Relaxed structures: Sc6As2PSe3

A uniaxial stress strained Sc6As2PSe3 along [100]. Positive strain is tensile. Indices refer to the conventional cell of the ordered crystal (C2/m). On the tetragonal axes of the simpler crystal in which P and As aren't told apart, [100] is of the type <112>. The atoms and the rest of the lattice relaxed, so that the only stress is the imposed one.

Sc6As2PSe3 (C2/m), relaxed in r2SCAN+D3(BJ) (our DFT code):
{"group": "C2/m", "cell": {"a": 12.081, "b": 5.395, "c": 7.635, "beta": 108.29}, "sites": [["As", "4i", 0.1682, 0, 0.3337], ["P", "2b", 0, 0.5, 0], ["Sc", "2a", 0, 0, 0], ["Sc", "2c", 0, 0, 0.5], ["Sc", "4i", 0.1623, 0.5, 0.8369], ["Sc", "4i", 0.1631, 0.5, 0.3266], ["Se", "2d", 0, 0.5, 0.5], ["Se", "4i", 0.1666, 0, 0.8335]]}

Sc6As2PSe3 (C2/m), relaxed in OFR2 (VASP):
{"group": "C2/m", "cell": {"a": 12.072, "b": 5.392, "c": 7.632, "beta": 108.3}, "sites": [["As", "4i", 0.1683, 0, 0.3337], ["P", "2b", 0, 0.5, 0], ["Sc", "2a", 0, 0, 0], ["Sc", "2c", 0, 0, 0.5], ["Sc", "4i", 0.1625, 0.5, 0.8369], ["Sc", "4i", 0.1632, 0.5, 0.3268], ["Se", "2d", 0, 0.5, 0.5], ["Se", "4i", 0.1666, 0, 0.8334]]}

Sc6As2PSe3 (C2/m), relaxed in HSE03 (our DFT code):
{"group": "C2/m", "cell": {"a": 12.126, "b": 5.414, "c": 7.669, "beta": 108.29}, "sites": [["As", "4i", 0.1684, 0, 0.3337], ["P", "2b", 0, 0.5, 0], ["Sc", "2a", 0, 0, 0], ["Sc", "2c", 0, 0, 0.5], ["Sc", "4i", 0.162, 0.5, 0.8371], ["Sc", "4i", 0.1628, 0.5, 0.326], ["Se", "2d", 0, 0.5, 0.5], ["Se", "4i", 0.1666, 0, 0.8335]]}

Sc6As2PSe3 (C2/m), -1.2% uniaxial strain along [100], relaxed in r2SCAN (our DFT code):
{"group": "C2/m", "cell": {"a": 12.01, "b": 5.436, "c": 7.717, "beta": 108.27}, "sites": [["As", "4i", 0.1682, 0, 0.3337], ["P", "2b", 0, 0.5, 0], ["Sc", "2a", 0, 0, 0], ["Sc", "2c", 0, 0, 0.5], ["Sc", "4i", 0.1625, 0.5, 0.837], ["Sc", "4i", 0.163, 0.5, 0.3263], ["Se", "2d", 0, 0.5, 0.5], ["Se", "4i", 0.1665, 0, 0.8334]]}

Sc6As2PSe3 (C2/m), -1.2% uniaxial strain along [100], relaxed in PBEsol (our DFT code):
{"group": "C2/m", "cell": {"a": 11.871, "b": 5.371, "c": 7.632, "beta": 108.31}, "sites": [["As", "4i", 0.1685, 0, 0.334], ["P", "2b", 0, 0.5, 0], ["Sc", "2a", 0, 0, 0], ["Sc", "2c", 0, 0, 0.5], ["Sc", "4i", 0.1626, 0.5, 0.8373], ["Sc", "4i", 0.1628, 0.5, 0.3259], ["Se", "2d", 0, 0.5, 0.5], ["Se", "4i", 0.1665, 0, 0.8333]]}

Sc6As2PSe3 (C2/m), -1.2% uniaxial strain along [100], relaxed in r2SCAN+D3(BJ) (our DFT code):
{"group": "C2/m", "cell": {"a": 11.936, "b": 5.401, "c": 7.669, "beta": 108.28}, "sites": [["As", "4i", 0.1683, 0, 0.3337], ["P", "2b", 0, 0.5, 0], ["Sc", "2a", 0, 0, 0], ["Sc", "2c", 0, 0, 0.5], ["Sc", "4i", 0.1625, 0.5, 0.837], ["Sc", "4i", 0.1631, 0.5, 0.3264], ["Se", "2d", 0, 0.5, 0.5], ["Se", "4i", 0.1665, 0, 0.8334]]}

Sc6As2PSe3 (C2/m), -1.2% uniaxial strain along [100], relaxed in HSE03 (our DFT code):
{"group": "C2/m", "cell": {"a": 11.981, "b": 5.421, "c": 7.701, "beta": 108.27}, "sites": [["As", "4i", 0.1684, 0, 0.3338], ["P", "2b", 0, 0.5, 0], ["Sc", "2a", 0, 0, 0], ["Sc", "2c", 0, 0, 0.5], ["Sc", "4i", 0.1624, 0.5, 0.8373], ["Sc", "4i", 0.1627, 0.5, 0.3257], ["Se", "2d", 0, 0.5, 0.5], ["Se", "4i", 0.1665, 0, 0.8334]]}

Sc6As2PSe3 (C2/m), -1.2% uniaxial strain along [100], relaxed in LDA (CP2K):
{"group": "C2/m", "cell": {"a": 11.76, "b": 5.321, "c": 7.561, "beta": 108.32}, "sites": [["As", "4i", 0.1684, 0, 0.3339], ["P", "2b", 0, 0.5, 0], ["Sc", "2a", 0, 0, 0], ["Sc", "2c", 0, 0, 0.5], ["Sc", "4i", 0.1629, 0.5, 0.8371], ["Sc", "4i", 0.1631, 0.5, 0.3264], ["Se", "2d", 0, 0.5, 0.5], ["Se", "4i", 0.1665, 0, 0.8333]]}

Sc6As2PSe3 (C2/m), +1.2% uniaxial strain along [100], relaxed in r2SCAN (our DFT code):
{"group": "C2/m", "cell": {"a": 12.302, "b": 5.422, "c": 7.656, "beta": 108.36}, "sites": [["As", "4i", 0.1681, 0.5, 0.8336], ["P", "2c", 0, 0, 0.5], ["Sc", "2b", 0, 0.5, 0], ["Sc", "2d", 0, 0.5, 0.5], ["Sc", "4i", 0.1619, 0, 0.337], ["Sc", "4i", 0.1631, 0, 0.8267], ["Se", "2a", 0, 0, 0], ["Se", "4i", 0.1667, 0.5, 0.3336]]}

Sc6As2PSe3 (C2/m), +1.2% uniaxial strain along [100], relaxed in PBEsol (our DFT code):
{"group": "C2/m", "cell": {"a": 12.159, "b": 5.36, "c": 7.558, "beta": 108.29}, "sites": [["As", "4i", 0.1684, 0.5, 0.8339], ["P", "2c", 0, 0, 0.5], ["Sc", "2b", 0, 0.5, 0], ["Sc", "2d", 0, 0.5, 0.5], ["Sc", "4i", 0.1621, 0, 0.3372], ["Sc", "4i", 0.1629, 0, 0.8263], ["Se", "2a", 0, 0, 0], ["Se", "4i", 0.1667, 0.5, 0.3334]]}

Sc6As2PSe3 (C2/m), +1.2% uniaxial strain along [100], relaxed in r2SCAN+D3(BJ) (our DFT code):
{"group": "C2/m", "cell": {"a": 12.226, "b": 5.389, "c": 7.605, "beta": 108.33}, "sites": [["As", "4i", 0.1682, 0.5, 0.8337], ["P", "2c", 0, 0, 0.5], ["Sc", "2b", 0, 0.5, 0], ["Sc", "2d", 0, 0.5, 0.5], ["Sc", "4i", 0.1621, 0, 0.3369], ["Sc", "4i", 0.1632, 0, 0.8268], ["Se", "2a", 0, 0, 0], ["Se", "4i", 0.1667, 0.5, 0.3335]]}

Sc6As2PSe3 (C2/m), +1.2% uniaxial strain along [100], relaxed in HSE03 (our DFT code):
{"group": "C2/m", "cell": {"a": 12.272, "b": 5.407, "c": 7.64, "beta": 108.36}, "sites": [["As", "4i", 0.1683, 0.5, 0.8337], ["P", "2c", 0, 0, 0.5], ["Sc", "2b", 0, 0.5, 0], ["Sc", "2d", 0, 0.5, 0.5], ["Sc", "4i", 0.1617, 0, 0.3371], ["Sc", "4i", 0.1628, 0, 0.8263], ["Se", "2a", 0, 0, 0], ["Se", "4i", 0.1667, 0.5, 0.3335]]}

Sc6As2PSe3 (C2/m), +1.2% uniaxial strain along [100], relaxed in LDA (CP2K):
{"group": "C2/m", "cell": {"a": 12.046, "b": 5.312, "c": 7.486, "beta": 108.29}, "sites": [["As", "4i", 0.1683, 0.5, 0.8338], ["P", "2c", 0, 0, 0.5], ["Sc", "2b", 0, 0.5, 0], ["Sc", "2d", 0, 0.5, 0.5], ["Sc", "4i", 0.1625, 0, 0.3369], ["Sc", "4i", 0.1632, 0, 0.8268], ["Se", "2a", 0, 0, 0], ["Se", "4i", 0.1667, 0.5, 0.3335]]}

Sc6As2PSe3 (C2/m), +2.4% uniaxial strain along [100], relaxed in r2SCAN (our DFT code):
{"group": "C2/m", "cell": {"a": 12.447, "b": 5.415, "c": 7.631, "beta": 108.46}, "sites": [["As", "4i", 0.1681, 0.5, 0.8336], ["P", "2c", 0, 0, 0.5], ["Sc", "2b", 0, 0.5, 0], ["Sc", "2d", 0, 0.5, 0.5], ["Sc", "4i", 0.1616, 0, 0.3371], ["Sc", "4i", 0.1632, 0, 0.8269], ["Se", "2a", 0, 0, 0], ["Se", "4i", 0.1667, 0.5, 0.3336]]}

Sc6As2PSe3 (C2/m), +2.4% uniaxial strain along [100], relaxed in PBEsol (our DFT code):
{"group": "C2/m", "cell": {"a": 12.304, "b": 5.354, "c": 7.527, "beta": 108.34}, "sites": [["As", "4i", 0.1684, 0.5, 0.8338], ["P", "2c", 0, 0, 0.5], ["Sc", "2b", 0, 0.5, 0], ["Sc", "2d", 0, 0.5, 0.5], ["Sc", "4i", 0.1618, 0, 0.3373], ["Sc", "4i", 0.163, 0, 0.8266], ["Se", "2a", 0, 0, 0], ["Se", "4i", 0.1668, 0.5, 0.3335]]}

Sc6As2PSe3 (C2/m), +2.4% uniaxial strain along [100], relaxed in LDA (VASP):
{"group": "C2/m", "cell": {"a": 12.206, "b": 5.311, "c": 7.459, "beta": 108.31}, "sites": [["As", "4i", 0.1684, 0.5, 0.8338], ["P", "2c", 0, 0, 0.5], ["Sc", "2b", 0, 0.5, 0], ["Sc", "2d", 0, 0.5, 0.5], ["Sc", "4i", 0.1621, 0, 0.3371], ["Sc", "4i", 0.1631, 0, 0.8268], ["Se", "2a", 0, 0, 0], ["Se", "4i", 0.1668, 0.5, 0.3335]]}

Sc6As2PSe3 (C2/m), +2.4% uniaxial strain along [100], relaxed in r2SCAN+D3(BJ) (our DFT code):
{"group": "C2/m", "cell": {"a": 12.371, "b": 5.382, "c": 7.578, "beta": 108.41}, "sites": [["As", "4i", 0.1681, 0.5, 0.8336], ["P", "2c", 0, 0, 0.5], ["Sc", "2b", 0, 0.5, 0], ["Sc", "2d", 0, 0.5, 0.5], ["Sc", "4i", 0.1618, 0, 0.3371], ["Sc", "4i", 0.1632, 0, 0.827], ["Se", "2a", 0, 0, 0], ["Se", "4i", 0.1667, 0.5, 0.3336]]}

Sc6As2PSe3 (C2/m), +2.4% uniaxial strain along [100], relaxed in OFR2 (VASP):
{"group": "C2/m", "cell": {"a": 12.362, "b": 5.38, "c": 7.57, "beta": 108.39}, "sites": [["As", "4i", 0.1682, 0.5, 0.8336], ["P", "2c", 0, 0, 0.5], ["Sc", "2b", 0, 0.5, 0], ["Sc", "2d", 0, 0.5, 0.5], ["Sc", "4i", 0.162, 0, 0.3369], ["Sc", "4i", 0.1633, 0, 0.8272], ["Se", "2a", 0, 0, 0], ["Se", "4i", 0.1667, 0.5, 0.3336]]}

Sc6As2PSe3 (C2/m), +2.4% uniaxial strain along [100], relaxed in HSE03 (our DFT code):
{"group": "C2/m", "cell": {"a": 12.418, "b": 5.399, "c": 7.614, "beta": 108.45}, "sites": [["As", "4i", 0.1683, 0.5, 0.8336], ["P", "2c", 0, 0, 0.5], ["Sc", "2b", 0, 0.5, 0], ["Sc", "2d", 0, 0.5, 0.5], ["Sc", "4i", 0.1613, 0, 0.3372], ["Sc", "4i", 0.1629, 0, 0.8265], ["Se", "2a", 0, 0, 0], ["Se", "4i", 0.1667, 0.5, 0.3336]]}

Sc6As2PSe3 (C2/m), +2.4% uniaxial strain along [100], relaxed in HSE06 (our DFT code):
{"group": "C2/m", "cell": {"a": 12.41, "b": 5.395, "c": 7.609, "beta": 108.45}, "sites": [["As", "4i", 0.1683, 0.5, 0.8336], ["P", "2c", 0, 0, 0.5], ["Sc", "2b", 0, 0.5, 0], ["Sc", "2d", 0, 0.5, 0.5], ["Sc", "4i", 0.1611, 0, 0.3371], ["Sc", "4i", 0.1629, 0, 0.8266], ["Se", "2a", 0, 0, 0], ["Se", "4i", 0.1668, 0.5, 0.3337]]}

Sc6As2PSe3 (C2/m), +2.4% uniaxial strain along [100], other dimensions held, relaxed in r2SCAN (our DFT code):
{"group": "C2/m", "cell": {"a": 12.447, "b": 5.43, "c": 7.703, "beta": 108.71}, "sites": [["As", "4i", 0.168, 0.5, 0.8336], ["P", "2c", 0, 0, 0.5], ["Sc", "2b", 0, 0.5, 0], ["Sc", "2d", 0, 0.5, 0.5], ["Sc", "4i", 0.1615, 0, 0.3373], ["Sc", "4i", 0.1631, 0, 0.8268], ["Se", "2a", 0, 0, 0], ["Se", "4i", 0.1667, 0.5, 0.3336]]}

Sc6As2PSe3 (C2/m), +2.4% uniaxial strain along [100], other dimensions held, relaxed in PBEsol (our DFT code):
{"group": "C2/m", "cell": {"a": 12.304, "b": 5.366, "c": 7.611, "beta": 108.69}, "sites": [["As", "4i", 0.1684, 0.5, 0.8338], ["P", "2c", 0, 0, 0.5], ["Sc", "2b", 0, 0.5, 0], ["Sc", "2d", 0, 0.5, 0.5], ["Sc", "4i", 0.1617, 0, 0.3375], ["Sc", "4i", 0.1629, 0, 0.8265], ["Se", "2a", 0, 0, 0], ["Se", "4i", 0.1667, 0.5, 0.3335]]}

Sc6As2PSe3 (C2/m), +2.4% uniaxial strain along [100], other dimensions held, relaxed in r2SCAN+D3(BJ) (our DFT code):
{"group": "C2/m", "cell": {"a": 12.371, "b": 5.395, "c": 7.653, "beta": 108.7}, "sites": [["As", "4i", 0.1681, 0.5, 0.8336], ["P", "2c", 0, 0, 0.5], ["Sc", "2b", 0, 0.5, 0], ["Sc", "2d", 0, 0.5, 0.5], ["Sc", "4i", 0.1617, 0, 0.3372], ["Sc", "4i", 0.1632, 0, 0.8269], ["Se", "2a", 0, 0, 0], ["Se", "4i", 0.1667, 0.5, 0.3336]]}

Sc6As2PSe3 (C2/m), +2.4% uniaxial strain along [100], other dimensions held, relaxed in HSE03 (our DFT code):
{"group": "C2/m", "cell": {"a": 12.418, "b": 5.414, "c": 7.687, "beta": 108.7}, "sites": [["As", "4i", 0.1682, 0.5, 0.8336], ["P", "2c", 0, 0, 0.5], ["Sc", "2b", 0, 0.5, 0], ["Sc", "2d", 0, 0.5, 0.5], ["Sc", "4i", 0.1612, 0, 0.3374], ["Sc", "4i", 0.1628, 0, 0.8264], ["Se", "2a", 0, 0, 0], ["Se", "4i", 0.1667, 0.5, 0.3336]]}

Sc6As2PSe3 (C2/m), +2.4% uniaxial strain along [100], other dimensions held, relaxed in LDA (CP2K):
{"group": "C2/m", "cell": {"a": 12.188, "b": 5.317, "c": 7.54, "beta": 108.7}, "sites": [["As", "4i", 0.1682, 0.5, 0.8338], ["P", "2c", 0, 0, 0.5], ["Sc", "2b", 0, 0.5, 0], ["Sc", "2d", 0, 0.5, 0.5], ["Sc", "4i", 0.1621, 0, 0.3372], ["Sc", "4i", 0.1631, 0, 0.8269], ["Se", "2a", 0, 0, 0], ["Se", "4i", 0.1667, 0.5, 0.3335]]}
